Relaxed structures: AsSb3Se3Te3

One point defect at a time was put into AsSb3Se3Te3: Se vacancy (next to 3 As and 3 Sb); Te-on-Se antisite (next to 3 As and 3 Sb); As-on-Sb antisite (site 3 of 3). The perfect cell has 30 atoms. Its lattice was held, and the atoms relaxed.

AsSb3Se3Te3 (Cm), relaxed in PBE+D3(BJ) (VASP):
{"group": "Cm", "cell": {"a": 7.081, "b": 4.088, "c": 19.147, "beta": 97.08}, "sites": [["As", "2a", 0.3023, 0.5, 0.4034], ["Sb", "2a", 0.1941, 0, 0.5827], ["Sb", "2a", 0.2034, 0.5, 0.1092], ["Sb", "2a", 0.2974, 0, 0.8932], ["Se", "2a", 0.1032, 0.5, 0.8125], ["Se", "2a", 0.111, 0, 0.3334], ["Se", "2a", 0.4953, 0, 0.4862], ["Te", "2a", 0.3925, 0.5, 0.677], ["Te", "2a", 0.4017, 0, 0.2034], ["Te", "2a", 0.4993, 0.5, 0.999]]}

A neutral Se vacancy (next to 3 As and 3 Sb) in AsSb3Se3Te3 (Cm), 30-atom cell, relaxed in PBE+D3(BJ) (VASP):
29
Lattice="0 7.0809 0 6.1322 -3.5404 0 -2.0441 -1.1801 -19.001" pbc="T T T"
Sb 2.038 3.537 -16.978
Sb 0.017 -0.003 -16.947
Sb 4.094 0.016 -16.947
Te 2.049 1.197 -15.169
Te 0.017 4.716 -15.169
Te 4.084 -2.363 -15.148
Se 1.986 -1.128 -12.574
Se 4.105 2.284 -12.574
Se 0.003 2.362 -12.583
As 0.162 -0.131 -11.249
As 4.055 0.206 -11.249
As 1.797 3.398 -11.242
Se 2.037 1.198 -9.705
Se 0.011 4.705 -9.705
Sb 2.316 -1.327 -7.939
Sb -0.262 2.209 -7.932
Sb 4.097 2.669 -7.939
Te 0.081 -0.041 -6.161
Te 4.093 0.09 -6.161
Te 1.976 3.501 -6.179
Se 4.093 -2.357 -3.67
Se 2.057 1.19 -3.585
Se 0.015 4.726 -3.585
Sb 2.072 -1.189 -2.072
Sb -0.011 2.354 -2.063
Sb 4.094 2.389 -2.072
Te 0.021 -0.003 -0.051
Te 4.096 0.02 -0.051
Te 2.04 3.538 -0.051

A neutral Te-on-Se antisite (next to 3 As and 3 Sb) in AsSb3Se3Te3 (Cm), 30-atom cell, relaxed in PBE+D3(BJ) (VASP):
30
Lattice="0 7.0809 0 6.1322 -3.5404 0 -2.0441 -1.1801 -19.001" pbc="T T T"
Sb -0.001 0.001 -16.934
Sb 4.088 -0.001 -16.934
Sb 2.045 3.541 -16.924
Te 4.087 -2.361 -15.151
Te 2.042 1.178 -15.143
Te -0.002 4.72 -15.143
Se 2.086 -1.203 -12.728
Se -0.042 2.336 -12.728
Se 4.089 2.408 -12.728
As 0.02 -0.024 -11.405
As 4.077 0.029 -11.405
As 2.003 3.517 -11.396
Te 4.085 -2.362 -9.774
Se 2.045 1.182 -9.776
Se 0.002 4.72 -9.776
Sb 1.995 -1.154 -7.856
Sb 4.086 2.305 -7.856
Sb 0.043 2.385 -7.859
Te -0.037 0.02 -6.066
Te 4.086 -0.042 -6.066
Te 2.075 3.558 -6.069
Se 2.052 1.185 -3.56
Se 0.008 4.725 -3.56
Se 4.097 -2.355 -3.548
Sb 2.046 -1.176 -2.021
Sb 0.007 2.365 -2.019
Sb 4.093 2.359 -2.021
Te 0.004 0.003 -0.024
Te 4.093 0.002 -0.024
Te 2.05 3.544 -0.022

A neutral As-on-Sb antisite (site 3 of 3) in AsSb3Se3Te3 (Cm), 30-atom cell, relaxed in PBE+D3(BJ) (VASP):
30
Lattice="0 7.0809 0 6.1322 -3.5404 0 -2.0441 -1.1801 -19.001" pbc="T T T"
Sb -0.001 0 -16.933
Sb 4.089 0 -16.934
Sb 2.045 3.541 -16.934
Te 4.088 -2.361 -15.141
Te 2.044 1.18 -15.143
Te -0.001 4.721 -15.141
Se 2.044 -1.176 -12.629
Se 0.003 2.359 -12.629
Se 4.085 2.358 -12.624
As 0.002 0.001 -11.288
As 4.066 -0.013 -11.29
As 2.021 3.528 -11.29
Se 4.089 -2.4 -9.711
Se 2.077 1.199 -9.718
Se -0.034 4.741 -9.711
Sb 2.041 -1.186 -7.978
Sb -0.006 2.361 -7.978
As 4.092 2.362 -7.803
Te -0.086 -0.049 -6.201
Te 4.087 0.098 -6.201
Te 2.128 3.49 -6.201
Se 4.097 -2.337 -3.59
Se 2.036 1.175 -3.592
Se 0.025 4.717 -3.59
Sb 2.048 -1.177 -2.05
Sb 0.004 2.362 -2.05
Sb 4.093 2.363 -2.053
Te 0.001 0 -0.038
Te 4.093 0.007 -0.036
Te 2.053 3.541 -0.036
